Computed properties of SnAsSe (Pnna)

This crystal was built from GeAsSe (Pnna) by replacing Ge by Sn.

r2SCAN+D3(BJ): meta-GGA DFT (our DFT code), gave the structure
HSE06+D3(BJ): hybrid DFT (VASP), at the r2SCAN+D3(BJ) geometry
rVV10: plane-wave DFT (our DFT code), relaxed for itself
PET-OMat-S+D3(BJ): machine-learned potential, relaxed for itself

Computing times, on virtual CPUs of a shared AMD EPYC server
Method | k-points | One run
r2SCAN+D3(BJ) (our DFT code) | 4×2×2 | 72 s on 2 CPUs
rVV10 (our DFT code) | 4×2×2 | 53 s on 2 CPUs
r2SCAN+D3(BJ) (VASP, second run) | 4×2×2 | not given
HSE06+D3(BJ) (VASP) | 2×1×1 | not given
DD-r2SCANH (our DFT code) | 2×1×1 | 54 s on 2 CPUs
PET-OMat-S+D3(BJ) | n/a | under 1 s on 1 CPU
One run is the wall time to compute the 24-atom cell from scratch, at fixed geometry with those k-points, plus any analysis of its bands, orbitals and charges, which differs between methods. One run of DD-r2SCANH (our DFT code) leaves out the run for its permittivity.

data_SnAsSe
_symmetry_space_group_name_H-M 'Pnna'
_symmetry_Int_Tables_number 52
_cell_length_a 5.437
_cell_length_b 10.853
_cell_length_c 11.887
_cell_angle_alpha 90
_cell_angle_beta 90
_cell_angle_gamma 90
loop_
_atom_site_label
_atom_site_fract_x
_atom_site_fract_y
_atom_site_fract_z
Sn1 0.25 0 0.2339
Sn2 0.2096 0.25 0.75
As1 0.4111 0.0791 0.622
Se1 0.4137 0.1634 0.1012

Sn has 2 As at 2.64 to 2.66 and 2 Se at 2.53 to 2.57 Å.

Property | r2SCAN+D3(BJ) | HSE06+D3(BJ) | rVV10 | PET-OMat-S+D3(BJ)
Band gap (eV) | 1.51 | 1.91 | 0.79 | n/a
Formation energy (eV/atom) | −0.243 | n/a | −0.171 | −0.156
Volume per atom (Å³) | 29.23 | n/a | 30.16 | 28.16
Bulk modulus (GPa) | n/a | n/a | 25 | 25
Harmonic-mean hole mass (m_e) | 0.55 | n/a | 0.53 | n/a
Shear modulus (GPa) | n/a | n/a | 12 | 14

In r2SCAN+D3(BJ) the gap is indirect; the valence edge is mainly As p and Se p; the conduction edge is mainly Sn s and As p.

At 0 K, r2SCAN+D3(BJ) finds no imaginary vibration at the zone centre.